Relaxed structures: Mn4GaAlB4

In Mn4GaAlB4, every Mn atom was replaced by V, Cr or Fe. Each began in the structure of Mn4GaAlB4, and the atoms and the lattice relaxed within its symmetry.

Mn4GaAlB4 (Cmmm), spin-polarized, relaxed in PBEsol (VASP):
{"group": "Cmmm", "cell": {"a": 2.882, "b": 11.014, "c": 5.601}, "sites": [["Al", "2a", 0, 0, 0], ["B", "4i", 0, 0.2056, 0], ["B", "4j", 0, 0.2068, 0.5], ["Ga", "2d", 0, 0, 0.5], ["Mn", "8n", 0, 0.3541, 0.2497]]}

Fe4GaAlB4 (Cmmm), spin-polarized, relaxed in PBEsol (VASP):
{"group": "Cmmm", "cell": {"a": 2.909, "b": 10.957, "c": 5.61}, "sites": [["Al", "2a", 0, 0, 0], ["B", "4i", 0, 0.2058, 0], ["B", "4j", 0, 0.2069, 0.5], ["Fe", "8n", 0, 0.3534, 0.2483], ["Ga", "2d", 0, 0, 0.5]]}

V4GaAlB4 (Cmmm), held on the lattice of Mn4GaAlB4, relaxed in PBEsol (VASP):
{"group": "Cmmm", "cell": {"a": 2.881, "b": 11.018, "c": 5.601}, "sites": [["Al", "2a", 0, 0, 0], ["B", "4i", 0, 0.2071, 0], ["B", "4j", 0, 0.2094, 0.5], ["Ga", "2d", 0, 0, 0.5], ["V", "8n", 0, 0.3567, 0.2517]]}
